Relaxed structures: Mn2OS

In Mn2OS at 10 GPa, every Mn atom was replaced by Fe or Ni. Each began in the structure of Mn2OS, and the atoms and the lattice relaxed at 10 GPa within its symmetry.

Mn2OS (P-6m2), at 10 GPa, spin-polarized, relaxed in LAK (VASP) (doubtful):
{"group": "P-6m2", "cell": {"a": 3.308, "c": 5.808}, "sites": [["Mn", "2h", "1/3", "2/3", 0.274], ["O", "1b", 0, 0, 0.5], ["S", "1e", "2/3", "1/3", 0]]}

Fe2OS (P-6m2), at 10 GPa, spin-polarized, relaxed in PBEsol (VASP):
{"group": "P-6m2", "cell": {"a": 2.91, "c": 5.287}, "sites": [["Fe", "2h", "1/3", "2/3", 0.2562], ["O", "1b", 0, 0, 0.5], ["S", "1e", "2/3", "1/3", 0]]}

Fe2OS (P-6m2), at 10 GPa, spin-polarized, relaxed in LAK (VASP) (doubtful):
{"group": "P-6m2", "cell": {"a": 3.105, "c": 5.721}, "sites": [["Fe", "2h", "1/3", "2/3", 0.2759], ["O", "1b", 0, 0, 0.5], ["S", "1e", "2/3", "1/3", 0]]}

Ni2OS (P-6m2), at 10 GPa, relaxed in PBEsol (VASP):
{"group": "P-6m2", "cell": {"a": 3.05, "c": 5.006}, "sites": [["Ni", "2h", "1/3", "2/3", 0.2576], ["O", "1b", 0, 0, 0.5], ["S", "1e", "2/3", "1/3", 0]]}

Ni2OS (P-6m2), at 10 GPa, relaxed in LAK (VASP):
{"group": "P-6m2", "cell": {"a": 3.101, "c": 5.137}, "sites": [["Ni", "2h", "1/3", "2/3", 0.2603], ["O", "1b", 0, 0, 0.5], ["S", "1e", "2/3", "1/3", 0]]}
